Relaxed structures: Pb2HfTiO6

One point defect at a time was put into Pb2HfTiO6: Ti-on-Pb antisite; Pb interstitial. The perfect cell has 30 atoms. Its lattice was held, and the atoms relaxed.

A neutral Ti-on-Pb antisite in Pb2HfTiO6 (Pmm2), 30-atom cell, spin-polarized, relaxed in PBEsol:
30
Lattice="4.013 0 4.2135 0 7.93 0 -8.0259 0 4.2135" pbc="T T T"
Pb -2.075 2.053 1.52
Pb -1.932 5.834 1.545
O -0.003 7.664 1.847
O 0.039 4.115 2.057
Ti -3.999 4 3.721
Ti -0.075 3.969 3.832
Hf 0.069 7.926 3.79
O -6.131 4.011 3.895
Hf -3.997 7.884 3.919
O -1.966 7.855 4.021
O 2.064 0.17 4.141
O -3.952 2.047 4.084
O -0.027 2.055 4.111
O -1.996 4.07 4.054
O 2.026 3.913 4.216
O -4.095 5.871 4.205
O 0.123 5.893 4.208
O -5.976 0.315 4.348
O -7.838 2.11 4.297
Ti -5.833 2.304 4.803
Pb -1.958 1.902 5.724
Pb -6.19 5.696 5.741
Pb -1.89 5.971 5.717
O -0.144 0.018 6.123
O -3.713 0.083 6.127
O -4.583 3.58 6.102
O 0.013 3.951 6.152
Ti -4.192 3.884 7.844
Hf -3.969 -0.001 8.099
O -4.047 5.841 8.129

A neutral Pb interstitial in Pb2HfTiO6 (Pmm2), 30-atom cell, relaxed in PBEsol:
31
Lattice="4.013 0 4.2135 0 7.93 0 -8.0259 0 4.2135" pbc="T T T"
Pb -1.999 6.032 1.661
O -0.015 7.869 1.818
Pb -2.062 2.012 2.266
O 0.232 4.023 2.434
Pb 1.723 2.483 3.61
Ti -4.084 4.008 3.715
O -4.281 5.838 3.707
O 2.071 7.554 3.847
Hf -4.044 7.83 3.822
O -2.169 4.139 3.929
Hf 0.005 7.898 3.926
O -3.806 2 4.016
O -7.463 5.925 4.012
O -0.647 1.936 4.108
O -5.946 3.743 4.052
O 2.515 4.486 4.132
O -2.019 7.611 4.058
Ti -0.378 4.138 4.161
O 0.013 5.919 4.422
Pb -5.969 1.738 5.197
Pb -2.156 2.01 5.87
O -4.184 7.7 5.924
O 0.425 0.149 6.006
O -3.988 4.109 6.017
Pb -2.129 6.066 5.961
O -0.051 3.773 6.099
Pb -6.099 5.703 6.07
O -1.968 0.04 7.316
Ti -3.792 4.074 7.801
Hf -3.984 7.87 8.038
O -3.978 2.073 8.105
